Relaxed structures: Ti3Pd5

In Ti3Pd5, every Ti atom was replaced by Zr or Hf. Each began in the structure of Ti3Pd5, and the atoms and the lattice relaxed within its symmetry.

Ti3Pd5 (P4/mmm), relaxed in r2SCAN (VASP):
{"group": "P4/mmm", "cell": {"a": 3.279, "c": 11.462}, "sites": [["Pd", "1b", 0, 0, 0.5], ["Pd", "2g", 0, 0, 0.2578], ["Pd", "2h", 0.5, 0.5, 0.1195], ["Ti", "1a", 0, 0, 0], ["Ti", "2h", 0.5, 0.5, 0.3631]]}

Ti3Pd5 (P4/mmm), relaxed in BEEF-vdW (VASP):
{"group": "P4/mmm", "cell": {"a": 3.311, "c": 11.618}, "sites": [["Pd", "1b", 0, 0, 0.5], ["Pd", "2g", 0, 0, 0.2582], ["Pd", "2h", 0.5, 0.5, 0.1191], ["Ti", "1a", 0, 0, 0], ["Ti", "2h", 0.5, 0.5, 0.3642]]}

Ti3Pd5 (P4/mmm), relaxed in MS2 (VASP):
{"group": "P4/mmm", "cell": {"a": 3.265, "c": 11.383}, "sites": [["Pd", "1b", 0, 0, 0.5], ["Pd", "2g", 0, 0, 0.2573], ["Pd", "2h", 0.5, 0.5, 0.1199], ["Ti", "1a", 0, 0, 0], ["Ti", "2h", 0.5, 0.5, 0.3629]]}

Zr3Pd5 (P4/mmm), relaxed in PBEsol (VASP):
{"group": "P4/mmm", "cell": {"a": 3.437, "c": 11.599}, "sites": [["Pd", "1b", 0, 0, 0.5], ["Pd", "2g", 0, 0, 0.2515], ["Pd", "2h", 0.5, 0.5, 0.1217], ["Zr", "1a", 0, 0, 0], ["Zr", "2h", 0.5, 0.5, 0.3605]]}

Hf3Pd5 (P4/mmm), relaxed in PBEsol (VASP):
{"group": "P4/mmm", "cell": {"a": 3.402, "c": 11.575}, "sites": [["Hf", "1a", 0, 0, 0], ["Hf", "2h", 0.5, 0.5, 0.3606], ["Pd", "1b", 0, 0, 0.5], ["Pd", "2g", 0, 0, 0.2526], ["Pd", "2h", 0.5, 0.5, 0.1208]]}

Hf3Pd5 (P4/mmm), relaxed in BEEF-vdW (VASP):
{"group": "P4/mmm", "cell": {"a": 3.455, "c": 11.865}, "sites": [["Hf", "1a", 0, 0, 0], ["Hf", "2h", 0.5, 0.5, 0.3613], ["Pd", "1b", 0, 0, 0.5], ["Pd", "2g", 0, 0, 0.2532], ["Pd", "2h", 0.5, 0.5, 0.12]]}

Hf3Pd5 (P4/mmm), relaxed in MS2 (VASP):
{"group": "P4/mmm", "cell": {"a": 3.402, "c": 11.603}, "sites": [["Hf", "1a", 0, 0, 0], ["Hf", "2h", 0.5, 0.5, 0.3607], ["Pd", "1b", 0, 0, 0.5], ["Pd", "2g", 0, 0, 0.2528], ["Pd", "2h", 0.5, 0.5, 0.121]]}

Zr3Pd5 (P4/mmm), held on the lattice of Ti3Pd5, relaxed in r2SCAN (VASP):
{"group": "P4/mmm", "cell": {"a": 3.279, "c": 11.462}, "sites": [["Pd", "1b", 0, 0, 0.5], ["Pd", "2g", 0, 0, 0.2498], ["Pd", "2h", 0.5, 0.5, 0.1223], ["Zr", "1a", 0, 0, 0], ["Zr", "2h", 0.5, 0.5, 0.3629]]}

Zr3Pd5 (P4/mmm), held on the lattice of Ti3Pd5, relaxed in PBEsol (VASP):
{"group": "P4/mmm", "cell": {"a": 3.259, "c": 11.316}, "sites": [["Pd", "1b", 0, 0, 0.5], ["Pd", "2g", 0, 0, 0.2496], ["Pd", "2h", 0.5, 0.5, 0.1229], ["Zr", "1a", 0, 0, 0], ["Zr", "2h", 0.5, 0.5, 0.3634]]}
